Relaxed structures: NdOI

Sheets with different numbers of (001) layers were taken from layered NdOI, stacked as in the bulk. Each sheet stands free in vacuum, and its atoms and in-plane lattice relaxed.

A sheet of NdOI (P4/nmm), 1 layer, spin-polarized, relaxed in PBE+D3(BJ) (VASP):
6
Lattice="4.0348 0 0 0 4.0348 0 0 0 18.9643" pbc="T T F"
I 2.017 0 6.457
Nd 0 2.017 8.333
O 0 0 9.482
O 2.017 2.017 9.482
Nd 2.017 0 10.632
I 0 2.017 12.507
